Relaxed structures: CCl4

In CCl4, every Cl atom was replaced by F, Br or I. Each began in the structure of CCl4, and the atoms and the lattice relaxed within its symmetry.

CCl4 (Fdd2), unstable to distortion according to a learned potential, relaxed in r2SCAN+D3(BJ) (VASP):
{"group": "Fdd2", "cell": {"a": 10.535, "b": 18.697, "c": 5.298}, "sites": [["C", "8a", 0, 0, 0.9992], ["Cl", "16b", 0.0403, 0.0737, 0.8073], ["Cl", "16b", 0.118, 0.2278, 0.4413]]}

CCl4 (Fdd2), unstable to distortion according to a learned potential, relaxed in rev-vdW-DF2 (VASP):
{"group": "Fdd2", "cell": {"a": 10.502, "b": 18.659, "c": 5.255}, "sites": [["C", "8a", 0, 0, 0.001], ["Cl", "16b", 0.0374, 0.4252, 0.6952], ["Cl", "16b", 0.1159, 0.2706, 0.0561]]}

CCl4 (Fdd2), unstable to distortion according to a learned potential, relaxed in HSE06+D3 (VASP):
{"group": "Fdd2", "cell": {"a": 10.871, "b": 19.511, "c": 5.553}, "sites": [["C", "8a", 0, 0, 0.0007], ["Cl", "16b", 0.0371, 0.4295, 0.6831], ["Cl", "16b", 0.1228, 0.2704, 0.0683]]}

CCl4 (Fdd2), unstable to distortion according to a learned potential, relaxed in PBEsol+D3 (SIESTA):
{"group": "Fdd2", "cell": {"a": 10.299, "b": 18.932, "c": 5.145}, "sites": [["C", "8a", 0, 0, 0.9987], ["Cl", "16b", 0.0265, 0.0756, 0.7991], ["Cl", "16b", 0.1101, 0.2362, 0.4498]]}

CF4 (Fdd2), relaxed in r2SCAN+D3(BJ) (VASP):
{"group": "Fdd2", "cell": {"a": 8.433, "b": 14.355, "c": 4.145}, "sites": [["C", "8a", 0, 0, 0.001], ["F", "16b", 0.0383, 0.4276, 0.6861], ["F", "16b", 0.1235, 0.0226, 0.8152]]}

CF4 (Fdd2), relaxed in rev-vdW-DF2 (VASP):
{"group": "Fdd2", "cell": {"a": 8.545, "b": 14.495, "c": 4.224}, "sites": [["C", "8a", 0, 0, 0.001], ["F", "16b", 0.0405, 0.4283, 0.6839], ["F", "16b", 0.1219, 0.0239, 0.8174]]}

CF4 (Fdd2), relaxed in HSE06+D3 (VASP):
{"group": "Fdd2", "cell": {"a": 8.725, "b": 14.834, "c": 4.316}, "sites": [["C", "8a", 0, 0, 0.9991], ["F", "16b", 0.0393, 0.0692, 0.8221], ["F", "16b", 0.1178, 0.4768, 0.6765]]}

CBr4 (Fdd2), unstable to distortion according to a learned potential, relaxed in r2SCAN+D3(BJ) (VASP):
{"group": "Fdd2", "cell": {"a": 11.22, "b": 19.749, "c": 5.656}, "sites": [["Br", "16b", 0.0521, 0.0747, 0.8026], ["Br", "16b", 0.116, 0.2216, 0.4456], ["C", "8a", 0, 0, 0.0001]]}

CBr4 (Fdd2), unstable to distortion according to a learned potential, relaxed in rev-vdW-DF2 (VASP):
{"group": "Fdd2", "cell": {"a": 11.16, "b": 19.722, "c": 5.604}, "sites": [["Br", "16b", 0.0514, 0.0757, 0.7998], ["Br", "16b", 0.1133, 0.2222, 0.4482], ["C", "8a", 0, 0, 0.0002]]}

CI4 (Fdd2), relaxed in r2SCAN+D3(BJ) (VASP):
{"group": "Fdd2", "cell": {"a": 12.21, "b": 20.948, "c": 6.098}, "sites": [["C", "8a", 0, 0, 0.9974], ["I", "16b", 0.0637, 0.4237, 0.7015], ["I", "16b", 0.1129, 0.2847, 0.0516]]}

CI4 (Fdd2), relaxed in rev-vdW-DF2 (VASP):
{"group": "Fdd2", "cell": {"a": 12.084, "b": 20.862, "c": 5.987}, "sites": [["C", "8a", 0, 0, 0.004], ["I", "16b", 0.0645, 0.0776, 0.7952], ["I", "16b", 0.1085, 0.2152, 0.451]]}

CI4 (Fdd2), relaxed in HSE06+D3 (VASP):
{"group": "Fdd2", "cell": {"a": 12.198, "b": 21.727, "c": 6.379}, "sites": [["C", "8a", 0, 0, 0.0017], ["I", "16b", 0.0608, 0.0733, 0.8075], ["I", "16b", 0.1152, 0.2176, 0.4399]]}

CI4 (Fdd2), relaxed in PBEsol+D3 (SIESTA):
{"group": "Fdd2", "cell": {"a": 11.967, "b": 20.758, "c": 5.801}, "sites": [["C", "8a", 0, 0, 0.9946], ["I", "16b", 0.0643, 0.4214, 0.7098], ["I", "16b", 0.105, 0.2844, 0.0447]]}
